Relaxed structures: Ag2Cr3TaS8

One point defect at a time was put into Ag2Cr3TaS8: Ag-on-S antisite (next to 1 Ag and 3 Cr); Ag-on-S antisite (next to 1 Ag, 2 Cr and 1 Ta); Ag vacancy. The perfect cell has 28 atoms. Its lattice was held, and the atoms relaxed.

Ag2Cr3TaS8 (R-3m), spin-polarized, relaxed in PBEsol:
{"group": "R-3m", "cell": {"a": 7.228, "c": 17.089}, "sites": [["Ag", "6c", 0, 0, 0.3742], ["Cr", "9d", 0, 0.5, 0.5], ["S", "6c", 0, 0, 0.2339], ["S", "18h", 0.0289, 0.5144, 0.7561], ["Ta", "3a", 0, 0, 0]]}

A neutral Ag-on-S antisite (next to 1 Ag and 3 Cr) in Ag2Cr3TaS8 (R-3m), 28-atom cell, spin-polarized, relaxed in PBEsol:
28
Lattice="-3.614 6.2596 0 3.614 6.2596 0 -3.614 2.0865 -11.3929" pbc="T T T"
Ta 0 8.346 -11.192
Ag -3.614 6.26 -10.745
S -3.614 4.033 -9.784
S -5.542 7.373 -9.784
S -1.686 7.373 -9.784
S -3.614 10.433 -9.831
Cr -5.355 9.427 -8.634
Cr -1.873 9.427 -8.634
Cr -3.614 12.443 -8.634
S -1.712 5.162 -7.349
S -3.614 8.456 -7.349
S -1.902 11.421 -7.349
Ag 0 8.346 -6.989
Ag -3.614 6.26 -6.344
Ta -3.614 10.433 -6.033
S -1.563 3.271 -4.26
S 0 5.978 -4.26
Ag 0 8.346 -4.291
S -2.051 9.53 -4.26
S -3.614 6.26 -3.994
Cr -1.803 5.214 -2.863
Cr -3.614 8.35 -2.863
Cr -1.811 11.474 -2.863
S 0 4.173 -1.721
S -2.019 7.181 -1.495
S 2.019 7.181 -1.495
S 0 10.677 -1.495
Ag 0 8.346 -0.899

A neutral Ag-on-S antisite (next to 1 Ag, 2 Cr and 1 Ta) in Ag2Cr3TaS8 (R-3m), 28-atom cell, spin-polarized, relaxed in PBEsol:
28
Lattice="-3.614 6.2596 0 3.614 6.2596 0 -3.614 2.0865 -11.3929" pbc="T T T"
Ta 0.056 8.314 -11.131
Ag -3.656 6.284 -10.756
S -3.682 4.058 -9.849
S -1.741 7.42 -9.849
S -5.526 7.363 -9.701
S -3.701 10.483 -9.726
Cr -1.891 3.177 -8.559
Cr -0.083 6.309 -8.559
Cr -1.903 9.445 -8.577
S -1.903 5.272 -7.406
S -0.112 8.411 -7.389
S -3.698 8.6 -7.242
S -2.069 11.421 -7.242
Ag -3.81 6.373 -6.321
Ta -0.324 4.36 -5.963
Ag 0.443 8.09 -5.106
Ag -1.815 9.394 -4.44
S -1.474 3.19 -4.151
S 0.114 5.941 -4.151
S -3.541 6.218 -3.958
Cr -1.732 5.173 -2.813
Cr -3.572 8.252 -2.738
Cr -1.705 11.487 -2.738
S 0.109 4.11 -1.72
S -1.941 7.131 -1.458
S 0.082 10.635 -1.458
S 2.046 7.165 -1.444
Ag 0.049 8.318 -0.75

A neutral Ag vacancy in Ag2Cr3TaS8 (R-3m), 28-atom cell, spin-polarized, relaxed in PBEsol:
27
Lattice="-3.614 6.2596 0 3.614 6.2596 0 -3.614 2.0865 -11.3929" pbc="T T T"
Ta 0 8.346 -11.254
Ag -3.614 6.26 -10.763
S -3.614 4.026 -9.853
S -5.549 7.377 -9.853
S -1.679 7.377 -9.853
S -3.614 10.433 -9.695
Cr -1.816 3.125 -8.501
Cr 0 6.27 -8.501
Cr -1.798 9.384 -8.501
S 0 8.346 -7.332
S -1.592 5.092 -7.189
S -3.614 8.595 -7.189
S -2.022 11.352 -7.189
Ag -3.614 6.26 -6.499
Ta 0 4.173 -5.381
S -1.767 3.153 -4.215
S 0 6.214 -4.215
S -1.847 9.412 -4.215
S -3.614 6.26 -4.06
Cr -1.796 5.21 -2.922
Cr -3.614 8.359 -2.922
Cr -1.818 11.47 -2.922
S 0 4.173 -1.749
S -2.001 7.191 -1.562
S 2.001 7.191 -1.562
S 0 10.657 -1.562
Ag 0 8.346 -0.735
